Orthorhombic MnV3Cr3Ru from first principles

MnV3Cr3Ru was modelled from V4Cr3Ru (Pmmm) by replacing 25% of the V by Mn in an ordered pattern.

PBEsol: plane-wave DFT (our DFT code), gave the structure
HSE06: hybrid DFT (our DFT code), relaxed for itself
SevenNet-l3i5: machine-learned potential, relaxed for itself

Computing times, on virtual CPUs of a shared AMD EPYC server
Method | k-points | One run
PBEsol (our DFT code) | 12×8×4 | 39 s on 1 CPU
r2SCAN (our DFT code) | 12×8×4 | 42 s on 1 CPU
OFR2 (VASP) | 12×8×4 | not given
HSE06 (our DFT code) | 10×7×3 | 31 s on 4 CPUs
SevenNet-l3i5 | n/a | under 1 s on 1 CPU
PBEsol+DMFT (w2dynamics) | 12×8×4 | not given
One run is the wall time to compute the 8-atom cell from scratch, at fixed geometry with those k-points, plus any analysis of its bands, orbitals and charges, which differs between methods. DMFT's k-points and times are for primitive cells, which can have fewer atoms, and one run covers its bands and all the iterations of its loop.

The properties listed below are for a state with no moment on Cr or Mn. The formation energy's elemental references include antiferromagnetic fcc Mn. HSE06 tends to make a metal's bands too wide and its moments too large, so a GGA is often nearer to measurement. The density of states is a broadened average over interpolated bands, and can be 20% or more from the value at the Fermi level itself. A review of the runs doubts the formation energy, bulk modulus, shear modulus, volume per atom and density of states from r2SCAN (our DFT code) and HSE06 (our DFT code), as a missing or small moment may come from starting with too little spin, or none.

The crystal is orthorhombic, Pmmm (No. 47), with a = 2.876 Å, b = 4.081 Å, c = 8.127 Å. Its sites are Mn 1a (0, 0, 0); V 1c (0, 0, 1/2), 2r (0, 1/2, 0.239); Cr 1f (1/2, 1/2, 0), 2s (1/2, 0, 0.243); Ru 1h (1/2, 1/2, 1/2).

Formation energy (eV/atom): PBEsol gives −0.157, HSE06 gives 0.378, SevenNet-l3i5 gives −0.119
Volume per atom (Å³): PBEsol gives 11.92, HSE06 gives 11.94, SevenNet-l3i5 gives 12.69
Bulk modulus (GPa): PBEsol gives 265, HSE06 gives 274, SevenNet-l3i5 gives 220
Density of states within 0.4 eV of E_F (states/eV per atom): PBEsol gives 0.77, HSE06 gives 0.42
Shear modulus (GPa): PBEsol gives 122, HSE06 gives 143, SevenNet-l3i5 gives 61
Debye temperature from elasticity (K): PBEsol gives 566, HSE06 gives 610, SevenNet-l3i5 gives 406

It has no band gap in PBEsol, and the states at the Fermi level are mainly Cr d and V d. It has none in HSE06 either. Dynamical mean-field theory (PBEsol+DMFT in w2dynamics; U = 4.5 eV and J = 0.7 eV on Cr d; U = 6 eV and J = 0.76 eV on Mn d; U = 4.7 eV and J = 0.62 eV on Ru d; U = 4.9 eV and J = 0.64 eV on V d) describes the paramagnet at 600 K. Such results depend on U and J. The paramagnet is a Fermi liquid. It has a mass enhancement of 1.3 and no large unscreened d moment.

At 0 K, PBEsol finds no imaginary vibration at the zone centre.